Relaxed structures: Ga3NP2

In Ga3NP2, one P atom in 10 was replaced by As, Se or Sb. All runs used one cell of 30 atoms, in which the atoms and the lattice relaxed.

Ga3NP2 (Imm2), relaxed in r2SCAN:
{"group": "Imm2", "cell": {"a": 3.632, "b": 10.946, "c": 5.095}, "sites": [["Ga", "2b", 0, 0.5, 0.0494], ["Ga", "4d", 0, 0.1462, 0.9725], ["N", "2a", 0, 0, 0.7503], ["P", "4d", 0, 0.3361, 0.7526]]}

Ga3NP2 (Imm2), relaxed in r2SCAN+D3(BJ)-ATM:
{"group": "Imm2", "cell": {"a": 3.62, "b": 10.915, "c": 5.079}, "sites": [["Ga", "2b", 0, 0.5, 0.0496], ["Ga", "4d", 0, 0.1463, 0.9724], ["N", "2a", 0, 0, 0.7498], ["P", "4d", 0, 0.3361, 0.7528]]}

As substituting for P in Ga3NP2 (Imm2), 1 in 10, relaxed in r2SCAN:
30
Lattice="-5.4632 -5.4885 -2.554 -5.4632 5.4882 -2.5534 7.2842 -0.0003 -5.1073" pbc="T T T"
Ga -1.82 -1.602 -7.521
Ga 1.808 -1.599 -7.526
Ga -1.833 1.608 -7.526
Ga 1.829 1.615 -7.528
P -1.831 -3.689 -6.403
P 1.822 -3.69 -6.414
N -9.087 0.007 -6.376
N -5.46 -0.019 -6.387
N -1.832 0.007 -6.395
N 1.821 0.01 -6.401
P -1.808 3.689 -6.399
P 1.827 3.689 -6.397
Ga -7.275 0.005 -5.353
Ga -3.641 -0.001 -5.359
Ga -0.003 0.036 -5.392
Ga 3.627 0.006 -5.357
Ga -3.639 -3.883 -4.962
Ga 0 -3.939 -5.003
Ga 0.008 3.868 -4.965
Ga -3.595 3.886 -4.936
P -7.29 -1.799 -3.846
P -3.656 -1.798 -3.84
As 0 -1.81 -3.849
P -7.288 1.798 -3.832
P -3.631 1.795 -3.841
P 0.001 1.799 -3.838
Ga -1.864 -1.602 -2.378
Ga -1.82 1.599 -2.406
N -1.831 0.006 -1.262
Ga 0.007 -0.003 -0.253

As substituting for P in Ga3NP2 (Imm2), 1 in 10, relaxed in PBEsol:
30
Lattice="-5.4494 -5.4808 -2.5492 -5.4494 5.4805 -2.5486 7.2658 -0.0002 -5.0976" pbc="T T T"
Ga -1.815 -1.596 -7.506
Ga 1.802 -1.594 -7.511
Ga -1.83 1.604 -7.511
Ga 1.826 1.612 -7.513
P -1.827 -3.682 -6.393
P 1.818 -3.682 -6.406
N -9.064 0.008 -6.358
N -5.446 -0.02 -6.37
N -1.829 0.008 -6.378
N 1.816 0.011 -6.384
P -1.802 3.683 -6.39
P 1.823 3.683 -6.386
Ga -3.632 -0.002 -5.352
Ga -0.003 0.037 -5.386
Ga -7.255 0.006 -5.345
Ga 3.617 0.007 -5.349
Ga 0 -3.94 -4.996
Ga 0.009 3.863 -4.954
Ga -3.63 -3.879 -4.95
Ga -3.584 3.883 -4.925
P -7.273 -1.798 -3.842
P -3.647 -1.797 -3.835
As 0 -1.81 -3.844
P -7.27 1.796 -3.826
P -3.621 1.794 -3.836
P 0.001 1.796 -3.831
Ga -1.861 -1.598 -2.37
Ga -1.816 1.594 -2.399
N -1.826 0.006 -1.253
Ga 0.007 -0.003 -0.255

As substituting for P in Ga3NP2 (Imm2), 1 in 10, relaxed in r2SCAN+D3(BJ)-ATM:
30
Lattice="-5.445 -5.4728 -2.5456 -5.445 5.4725 -2.545 7.26 -0.0003 -5.0905" pbc="T T T"
Ga -1.814 -1.597 -7.496
Ga 1.801 -1.595 -7.501
Ga -1.827 1.604 -7.5
Ga 1.823 1.611 -7.503
P -1.825 -3.679 -6.383
P 1.816 -3.679 -6.394
N -9.057 0.007 -6.352
N -5.441 -0.019 -6.364
N -1.827 0.007 -6.372
N 1.815 0.01 -6.378
P -1.802 3.679 -6.379
P 1.821 3.679 -6.377
Ga -0.003 0.036 -5.376
Ga -7.25 0.005 -5.336
Ga -3.629 -0.001 -5.343
Ga 3.615 0.006 -5.34
Ga 0 -3.927 -4.987
Ga -3.627 -3.871 -4.944
Ga -3.583 3.874 -4.919
Ga 0.008 3.856 -4.948
P -7.266 -1.794 -3.835
P -3.644 -1.793 -3.828
As 0 -1.804 -3.837
P -7.264 1.792 -3.82
P -3.618 1.789 -3.829
P 0.001 1.793 -3.826
Ga -1.858 -1.598 -2.369
Ga -1.814 1.595 -2.397
N -1.824 0.006 -1.255
Ga 0.007 -0.003 -0.254

Se substituting for P in Ga3NP2 (Imm2), 1 in 10, relaxed in r2SCAN:
30
Lattice="-5.5096 -5.4836 -2.5502 -5.5095 5.4834 -2.5498 7.3471 -0.0001 -5.1022" pbc="T T T"
Ga -1.83 -1.597 -7.518
Ga 1.829 -1.593 -7.518
Ga -1.845 1.612 -7.513
Ga 1.845 1.626 -7.504
P -1.854 -3.688 -6.39
P 1.851 -3.688 -6.4
N -9.177 0.001 -6.362
N -5.508 -0.015 -6.377
N -1.834 0.006 -6.382
N 1.825 0.009 -6.381
P -1.832 3.701 -6.39
P 1.838 3.704 -6.377
Ga -0.004 0.117 -5.468
Ga -7.332 0.003 -5.371
Ga -3.668 0 -5.391
Ga 3.652 0.012 -5.377
Ga 0.002 -4.009 -5.063
Ga 0.004 3.849 -4.951
Ga -3.668 -3.884 -4.945
Ga -3.562 3.864 -4.866
P -7.346 -1.784 -3.835
P -3.679 -1.781 -3.841
Se 0 -1.789 -3.835
P -7.342 1.778 -3.822
P -3.671 1.765 -3.824
P 0.001 1.778 -3.811
Ga -1.837 1.604 -2.394
Ga -1.947 -1.61 -2.318
N -1.829 0.005 -1.259
Ga 0.003 -0.002 -0.275

Se substituting for P in Ga3NP2 (Imm2), 1 in 10, relaxed in PBEsol:
30
Lattice="-5.4971 -5.4732 -2.5436 -5.4971 5.4734 -2.5439 7.3306 0.0001 -5.0898" pbc="T T T"
Ga -1.826 -1.591 -7.499
Ga 1.826 -1.587 -7.499
Ga -1.84 1.608 -7.493
Ga 1.841 1.623 -7.483
P -1.852 -3.678 -6.377
P 1.849 -3.679 -6.388
N -5.495 -0.014 -6.356
N -1.831 0.006 -6.361
N 1.824 0.009 -6.36
P -1.827 3.695 -6.378
P 1.833 3.698 -6.363
N -9.158 0.001 -6.341
Ga -0.003 0.118 -5.456
Ga -7.316 0.002 -5.363
Ga -3.66 0 -5.385
Ga 3.645 0.013 -5.368
Ga 0.002 -4.001 -5.051
Ga -3.659 -3.878 -4.93
Ga 0.003 3.844 -4.937
Ga -3.555 3.856 -4.854
P -7.329 -1.781 -3.828
P -3.671 -1.778 -3.836
Se 0 -1.787 -3.827
P -7.324 1.772 -3.814
P -3.664 1.76 -3.816
P 0.001 1.777 -3.801
Ga -1.834 1.599 -2.386
Ga -1.943 -1.607 -2.311
N -1.826 0.006 -1.249
Ga 0.002 -0.002 -0.278

Se substituting for P in Ga3NP2 (Imm2), 1 in 10, relaxed in r2SCAN+D3(BJ)-ATM:
30
Lattice="-5.4921 -5.4682 -2.5409 -5.4918 5.4677 -2.5402 7.3237 -0.0002 -5.0834" pbc="T T T"
Ga -1.825 -1.593 -7.49
Ga 1.824 -1.589 -7.49
Ga -1.839 1.608 -7.484
Ga 1.84 1.622 -7.475
P -1.849 -3.677 -6.368
P 1.845 -3.678 -6.378
N -5.49 -0.015 -6.351
N -1.828 0.005 -6.356
N 1.82 0.008 -6.355
P -1.827 3.691 -6.367
P 1.832 3.694 -6.354
N -9.148 0 -6.337
Ga -7.309 0.002 -5.353
Ga -3.657 0 -5.373
Ga 3.641 0.012 -5.358
Ga -0.004 0.117 -5.448
Ga 0.002 -3.997 -5.044
Ga -3.656 -3.872 -4.927
Ga 0.004 3.838 -4.931
Ga -3.552 3.851 -4.848
P -7.322 -1.779 -3.822
P -3.667 -1.776 -3.828
Se 0 -1.784 -3.822
P -7.317 1.772 -3.809
P -3.66 1.759 -3.811
P 0.001 1.773 -3.797
Ga -1.831 1.6 -2.384
Ga -1.941 -1.606 -2.309
N -1.824 0.005 -1.252
Ga 0.003 -0.002 -0.275

Sb substituting for P in Ga3NP2 (Imm2), 1 in 10, relaxed in r2SCAN:
30
Lattice="-5.4991 -5.524 -2.5684 -5.4988 5.5218 -2.5644 7.3318 -0.0017 -5.1325" pbc="T T T"
Ga -1.831 -1.605 -7.562
Ga 1.79 -1.597 -7.576
Ga -1.873 1.623 -7.573
Ga 1.859 1.645 -7.584
P 1.832 -3.716 -6.481
N 1.833 0.031 -6.467
P -1.86 -3.716 -6.446
N -5.487 -0.063 -6.424
N -9.104 0.022 -6.385
N -1.873 0.021 -6.449
P -1.79 3.712 -6.432
P 1.852 3.711 -6.426
Ga -0.009 0.106 -5.488
Ga -7.302 0.016 -5.365
Ga -3.663 -0.006 -5.386
Ga 3.62 0.019 -5.378
Ga 0 -4.083 -5.103
Ga -3.655 -3.907 -4.976
Ga 0.027 3.858 -4.985
Ga -3.519 3.918 -4.894
P -7.351 -1.809 -3.87
Sb 0 -1.848 -3.874
P -3.628 1.798 -3.854
P -3.709 -1.808 -3.849
P -7.347 1.806 -3.824
P 0.003 1.804 -3.845
Ga -1.831 1.598 -2.4
Ga -1.966 -1.603 -2.314
N -1.866 0.021 -1.231
Ga 0.023 -0.008 -0.253

Sb substituting for P in Ga3NP2 (Imm2), 1 in 10, relaxed in PBEsol:
30
Lattice="-5.4791 -5.5157 -2.5656 -5.4787 5.5135 -2.5617 7.305 -0.0015 -5.1269" pbc="T T T"
Ga 1.781 -1.59 -7.565
Ga -1.869 1.62 -7.563
Ga 1.854 1.645 -7.573
Ga -1.823 -1.599 -7.549
P 1.826 -3.706 -6.48
N 1.826 0.033 -6.456
P -1.854 -3.706 -6.441
N -5.467 -0.066 -6.411
N -9.071 0.024 -6.372
N -1.867 0.022 -6.437
P -1.784 3.706 -6.43
P 1.846 3.707 -6.42
Ga -0.01 0.107 -5.49
Ga -7.272 0.018 -5.364
Ga -3.65 -0.006 -5.385
Ga 3.605 0.021 -5.377
Ga 0.001 -4.087 -5.101
Ga -3.642 -3.902 -4.965
Ga 0.026 3.848 -4.974
Ga -3.503 3.915 -4.884
Sb 0 -1.851 -3.876
P -7.326 -1.808 -3.872
P -3.614 1.797 -3.855
P -3.694 -1.805 -3.847
P -7.319 1.805 -3.822
P 0.003 1.796 -3.841
Ga -1.825 1.591 -2.394
Ga -1.961 -1.599 -2.304
N -1.858 0.022 -1.222
Ga 0.023 -0.008 -0.261

Sb substituting for P in Ga3NP2 (Imm2), 1 in 10, relaxed in r2SCAN+D3(BJ)-ATM:
30
Lattice="-5.4803 -5.5078 -2.5596 -5.4799 5.5056 -2.5557 7.3067 -0.0016 -5.1151" pbc="T T T"
Ga 1.853 1.642 -7.558
Ga -1.824 -1.6 -7.535
Ga 1.783 -1.592 -7.55
Ga -1.868 1.619 -7.547
P 1.826 -3.705 -6.461
P -1.854 -3.705 -6.426
N -5.468 -0.063 -6.399
N -9.073 0.023 -6.361
N -1.867 0.022 -6.425
N 1.827 0.031 -6.443
P -1.784 3.702 -6.412
P 1.846 3.702 -6.405
Ga -0.01 0.106 -5.471
Ga -3.651 -0.006 -5.369
Ga 3.607 0.019 -5.361
Ga -7.276 0.017 -5.348
Ga 0 -4.072 -5.087
Ga -3.643 -3.894 -4.958
Ga 0.028 3.845 -4.967
Ga -3.506 3.906 -4.876
P -7.327 -1.803 -3.859
Sb 0 -1.843 -3.862
P -3.697 -1.802 -3.836
P -7.321 1.8 -3.812
P -3.615 1.792 -3.842
P 0.003 1.798 -3.832
Ga -1.824 1.593 -2.391
Ga -1.96 -1.599 -2.305
N -1.859 0.021 -1.224
Ga 0.023 -0.009 -0.256
